Crystal record: Rb2RuO2Cl4 (I4/mmm)

This crystal was derived from Cs2RuO2Cl4 (I4/mmm) by replacing Cs by Rb.

Method
Our DFT code relaxed the cell in r2SCAN, with our DFT code's soft PAW datasets, plane waves to 500 eV, Gaussian smearing of 0.02 eV. That geometry also served for G0W0@r2SCAN (VASP). A copy was also relaxed with PBEsol (our DFT code) and the machine-learned potential MACE-MPA-0.

Computing times, on virtual CPUs of a shared AMD EPYC server
Method | k-points | One run
r2SCAN (our DFT code) | 5×5×5 | 39 s on 1 CPU
PBEsol (our DFT code) | 5×5×5 | 32 s on 1 CPU
r2SCAN+D3(BJ) (our DFT code) | 5×5×5 | 22 s on 1 CPU
TASK (VASP) | 5×5×5 | not given
HSE06 (our DFT code) | 3×3×3 | 44 s on 1 CPU
DD-RSH-CAM (our DFT code) | 3×3×3 | 68 s on 1 CPU
G0W0@r2SCAN (VASP) | 2×2×2 | not given
evGW@r2SCAN (VASP) | 2×2×2 | not given
MACE-MPA-0 | n/a | under 1 s on 1 CPU
One run is the wall time to compute the 9-atom cell from scratch, at fixed geometry with those k-points, plus any analysis of its bands, orbitals and charges, which differs between methods. One run of DD-RSH-CAM (our DFT code) leaves out the run for its permittivity.

The G0W0@r2SCAN gap is rough, as its basis and k-mesh aren't fully converged.

Structure
The crystal is tetragonal, I4/mmm (No. 139), with a = 7.165 Å, c = 9.096 Å. Its sites are O 4e (0, 0, 0.188); Cl 8h (0.238, 0.238, 0); Ru 2a (0, 0, 0); Rb 4d (0, 1/2, 1/4). Rb has 8 Cl at 3.41 Å; Ru has 4 Cl at 2.41 and 2 O at 1.71 Å.

Properties
Property | r2SCAN | G0W0@r2SCAN | PBEsol | MACE-MPA-0
Band gap (eV) | 1.75 | 4.27 | 1.38 | n/a
Formation energy (eV/atom) | −1.432 | n/a | −1.292 | −1.311
Volume per atom (Å³) | 25.94 | n/a | 25.41 | 30.41
Mean electronic permittivity | 2.88 | n/a | 3.06 | n/a
Highest TO phonon at Γ (cm⁻¹) | 911 | n/a | 896 | 892

In r2SCAN the gap is direct; the valence edge is mainly Cl p and Ru d; the conduction edge is mainly O p and Ru d. evGW@r2SCAN tends to overestimate gaps. The self-consistent evGW@r2SCAN in the program VASP gives a band gap of 5.18 eV. Local-orbital LDA in the program SIESTA disagrees on the volume per atom, giving 22.42 Å³. LDA in the program GPAW disagrees on the volume per atom, giving 22.76 Å³.

Stability
At 0 K, r2SCAN finds it unstable, with imaginary vibration at the zone centre (down to 128i cm⁻¹).